Relaxed structures: Ta2RuNiSn2

Films of Ta2RuNiSn2 with (110) faces were cut to different thicknesses. Each has the bulk's composition, and bare surfaces. The in-plane lattice was held at the bulk's, and all atoms relaxed.

The (110) surface of Ta2RuNiSn2 (I-42d), 4.3 Å film, relaxed in r2SCAN (VASP):
12
Lattice="7.4313 -0.0001 0 -2.4528 7.0149 0 0 0 15.2413" pbc="T T F"
Sn 2.616 0.893 6.304
Sn 5.002 4.26 6.27
Ru 7.395 0.004 6.562
Ni 2.408 3.57 6.643
Ta -0.039 2.674 6.831
Ta 2.496 6.137 6.874
Ta 3.722 2.629 8.367
Ta -1.265 6.181 8.41
Ni 3.634 0.062 8.598
Ru 6.168 3.511 8.679
Sn 1.39 4.4 8.937
Sn 6.229 0.752 8.971

The (110) surface of Ta2RuNiSn2 (I-42d), 4.3 Å film, relaxed in PBEsol (VASP):
12
Lattice="7.387 0.0004 0 -2.4377 6.9732 0 0 0 15.2413" pbc="T T F"
Sn 2.601 0.873 6.298
Sn 4.976 4.235 6.274
Ru 7.332 0.025 6.552
Ni 2.386 3.553 6.644
Ta -0.022 2.652 6.853
Ta 2.487 6.095 6.871
Ta 3.706 2.608 8.37
Ta -1.241 6.139 8.388
Ni 3.605 0.067 8.597
Ru 6.113 3.512 8.689
Sn 1.382 4.36 8.943
Sn 6.195 0.749 8.967

The (110) surface of Ta2RuNiSn2 (I-42d), 6.4 Å film, relaxed in r2SCAN (VASP):
18
Lattice="7.4313 -0.0001 0 -2.4528 7.0149 0 0 0 17.3791" pbc="T T F"
Sn 4.945 4.219 6.297
Sn 2.667 0.881 6.385
Ru 4.953 7.013 6.579
Ta 0.045 2.614 6.709
Ni 2.416 3.543 6.734
Ta 2.534 6.08 6.682
Ta -1.295 6.23 8.646
Sn 6.08 0.891 8.68
Ta 3.612 2.674 8.733
Ru 6.186 3.521 8.69
Sn 1.202 4.489 8.699
Ni 1.269 7.011 8.69
Ni 7.374 0.057 10.645
Ta 0.036 2.602 10.671
Ta 2.565 6.123 10.697
Ru 2.483 3.532 10.8
Sn 2.538 0.699 10.994
Sn 5.117 4.462 11.083

The (110) surface of Ta2RuNiSn2 (I-42d), 6.4 Å film, relaxed in PBEsol (VASP):
18
Lattice="7.387 0.0004 0 -2.4377 6.9732 0 0 0 17.3791" pbc="T T F"
Sn 4.916 4.194 6.315
Sn 2.643 0.883 6.394
Ru 4.928 6.961 6.578
Ta 0.06 2.586 6.727
Ni 2.396 3.522 6.742
Ta 2.519 6.038 6.697
Ta -1.287 6.196 8.648
Ni 3.686 0.005 8.69
Sn 6.04 0.886 8.672
Ta 3.589 2.657 8.731
Ru 6.141 3.506 8.69
Sn 1.194 4.467 8.707
Ni 7.328 0.063 10.637
Ta 0.053 2.577 10.652
Ta 2.556 6.09 10.682
Ru 2.48 3.511 10.801
Sn 2.514 0.7 10.985
Sn 5.088 4.436 11.064

The (110) surface of Ta2RuNiSn2 (I-42d), 8.6 Å film, relaxed in r2SCAN (VASP):
24
Lattice="7.4313 -0.0001 0 -2.4528 7.0149 0 0 0 19.5169" pbc="T T F"
Sn 4.982 4.238 6.257
Sn 2.669 0.859 6.355
Ru 7.389 0.008 6.603
Ta 0.046 2.621 6.703
Ni 2.436 3.545 6.717
Ta 2.52 6.106 6.722
Ta 3.683 2.657 8.62
Ru 6.199 3.508 8.637
Ta -1.256 6.184 8.553
Ni 3.717 0.016 8.681
Sn 1.237 4.474 8.74
Sn 6.133 0.856 8.792
Sn 2.417 0.856 10.725
Ni 0.002 0.016 10.836
Sn 4.952 4.474 10.776
Ta -0.033 2.657 10.897
Ru 2.483 3.508 10.88
Ta 2.46 6.184 10.964
Ta 3.762 2.621 12.814
Ni 6.152 3.545 12.8
Ta -1.195 6.106 12.795
Ru 3.673 0.008 12.914
Sn 6.385 0.859 13.161
Sn 1.266 4.238 13.26

The (110) surface of Ta2RuNiSn2 (I-42d), 8.6 Å film, relaxed in PBEsol (VASP):
24
Lattice="7.387 0.0004 0 -2.4377 6.9732 0 0 0 19.5169" pbc="T T F"
Sn 4.945 4.218 6.285
Sn 2.652 0.858 6.373
Ru 7.351 0.008 6.608
Ta 0.054 2.598 6.714
Ni 2.414 3.525 6.732
Ta 2.508 6.065 6.739
Ta 3.659 2.638 8.632
Ru 6.16 3.488 8.637
Ta -1.241 6.151 8.568
Ni 3.693 0.02 8.688
Sn 6.098 0.85 8.79
Sn 1.229 4.449 8.753
Sn 2.405 0.849 10.727
Ni 0 0.019 10.829
Sn 4.922 4.449 10.764
Ta -0.035 2.638 10.884
Ru 2.466 3.487 10.88
Ta 2.452 6.151 10.948
Ta 3.748 2.599 12.803
Ni 6.107 3.526 12.785
Ta -1.186 6.065 12.778
Ru 3.657 0.008 12.909
Sn 6.346 0.859 13.144
Sn 1.251 4.217 13.232
